Relaxed structures: Sr3CaS4

In Sr3CaS4, a fraction x of the Sr atoms was replaced by Ba. Every composition used one cell of 8 atoms with 3 of these sites, and the atoms and the lattice relaxed.

Sr3CaS4 (Cmmm), relaxed in LDA (VASP):
{"group": "Cmmm", "cell": {"a": 8.25, "b": 11.664, "c": 4.124}, "sites": [["Ca", "2b", 0, 0.5, 0], ["S", "4h", 0.2406, 0.5, 0.5], ["S", "4i", 0, 0.2549, 0], ["Sr", "2a", 0, 0, 0], ["Sr", "4f", 0.25, 0.25, 0.5]]}

Sr3CaS4 (Cmmm), relaxed in MS0 (VASP):
{"group": "Cmmm", "cell": {"a": 8.461, "b": 11.966, "c": 4.231}, "sites": [["Ca", "2b", 0, 0.5, 0], ["S", "4h", 0.2417, 0.5, 0.5], ["S", "4i", 0, 0.2543, 0], ["Sr", "2a", 0, 0, 0], ["Sr", "4f", 0.25, 0.25, 0.5]]}

Sr3CaS4 (Cmmm), relaxed in r2SCAN+D3(BJ)+SOC (our DFT code):
{"group": "Cmmm", "cell": {"a": 8.383, "b": 11.852, "c": 4.191}, "sites": [["Ca", "2b", 0, 0.5, 0], ["S", "4h", 0.2413, 0.5, 0.5], ["S", "4i", 0, 0.2545, 0], ["Sr", "2a", 0, 0, 0], ["Sr", "4f", 0.25, 0.25, 0.5]]}

Sr3CaS4 (Cmmm), relaxed in vdW-DF-C09 (SIESTA):
{"group": "Cmmm", "cell": {"a": 8.353, "b": 11.81, "c": 4.176}, "sites": [["Ca", "2b", 0, 0.5, 0], ["S", "4h", 0.2412, 0.5, 0.5], ["S", "4i", 0, 0.2545, 0], ["Sr", "2a", 0, 0, 0], ["Sr", "4f", 0.25, 0.25, 0.5]]}

BaSr2CaS4 (Cmmm), relaxed in LDA (VASP):
{"group": "Cmmm", "cell": {"a": 8.385, "b": 11.84, "c": 4.179}, "sites": [["Ba", "2a", 0, 0, 0], ["Ca", "2b", 0, 0.5, 0], ["S", "4h", 0.231, 0.5, 0.5], ["S", "4i", 0, 0.2595, 0], ["Sr", "4f", 0.25, 0.25, 0.5]]}

BaSr2CaS4 (Cmmm), relaxed in r2SCAN+D3(BJ)+SOC (our DFT code):
{"group": "Cmmm", "cell": {"a": 8.528, "b": 12.041, "c": 4.249}, "sites": [["Ba", "2a", 0, 0, 0], ["Ca", "2b", 0, 0.5, 0], ["S", "4h", 0.2315, 0.5, 0.5], ["S", "4i", 0, 0.2592, 0], ["Sr", "4f", 0.25, 0.25, 0.5]]}

BaSr2CaS4 (Cmmm), relaxed in vdW-DF-C09 (SIESTA):
{"group": "Cmmm", "cell": {"a": 8.49, "b": 11.991, "c": 4.234}, "sites": [["Ba", "2a", 0, 0, 0], ["Ca", "2b", 0, 0.5, 0], ["S", "4h", 0.2313, 0.5, 0.5], ["S", "4i", 0, 0.2593, 0], ["Sr", "4f", 0.25, 0.25, 0.5]]}

Ba2SrCaS4 (Cmmm), relaxed in r2SCAN (our DFT code):
{"group": "Cmmm", "cell": {"a": 8.75, "b": 12.361, "c": 4.376}, "sites": [["Ba", "4f", 0.25, 0.25, 0.5], ["Ca", "2b", 0, 0.5, 0], ["S", "4h", 0.2425, 0.5, 0.5], ["S", "4i", 0, 0.2551, 0], ["Sr", "2a", 0, 0, 0]]}

Ba2SrCaS4 (Cmmm), relaxed in vdW-DF-C09 (SIESTA):
{"group": "Cmmm", "cell": {"a": 8.667, "b": 12.246, "c": 4.335}, "sites": [["Ba", "4f", 0.25, 0.25, 0.5], ["Ca", "2b", 0, 0.5, 0], ["S", "4h", 0.2421, 0.5, 0.5], ["S", "4i", 0, 0.2551, 0], ["Sr", "2a", 0, 0, 0]]}

Ba3CaS4 (Cmmm), relaxed in LDA (VASP):
{"group": "Cmmm", "cell": {"a": 8.655, "b": 12.222, "c": 4.324}, "sites": [["Ba", "2a", 0, 0, 0], ["Ba", "4f", 0.25, 0.25, 0.5], ["Ca", "2b", 0, 0.5, 0], ["S", "4h", 0.2326, 0.5, 0.5], ["S", "4i", 0, 0.2602, 0]]}

Ba3CaS4 (Cmmm), relaxed in MS0 (VASP):
{"group": "Cmmm", "cell": {"a": 8.867, "b": 12.524, "c": 4.431}, "sites": [["Ba", "2a", 0, 0, 0], ["Ba", "4f", 0.25, 0.25, 0.5], ["Ca", "2b", 0, 0.5, 0], ["S", "4h", 0.2339, 0.5, 0.5], ["S", "4i", 0, 0.2592, 0]]}

Ba3CaS4 (Cmmm), relaxed in r2SCAN+D3(BJ)+SOC (our DFT code):
{"group": "Cmmm", "cell": {"a": 8.814, "b": 12.444, "c": 4.401}, "sites": [["Ba", "2a", 0, 0, 0], ["Ba", "4f", 0.25, 0.25, 0.5], ["Ca", "2b", 0, 0.5, 0], ["S", "4h", 0.233, 0.5, 0.5], ["S", "4i", 0, 0.2599, 0]]}

Ba3CaS4 (Cmmm), relaxed in vdW-DF-C09 (SIESTA):
{"group": "Cmmm", "cell": {"a": 8.768, "b": 12.385, "c": 4.381}, "sites": [["Ba", "2a", 0, 0, 0], ["Ba", "4f", 0.25, 0.25, 0.5], ["Ca", "2b", 0, 0.5, 0], ["S", "4h", 0.2328, 0.5, 0.5], ["S", "4i", 0, 0.2598, 0]]}
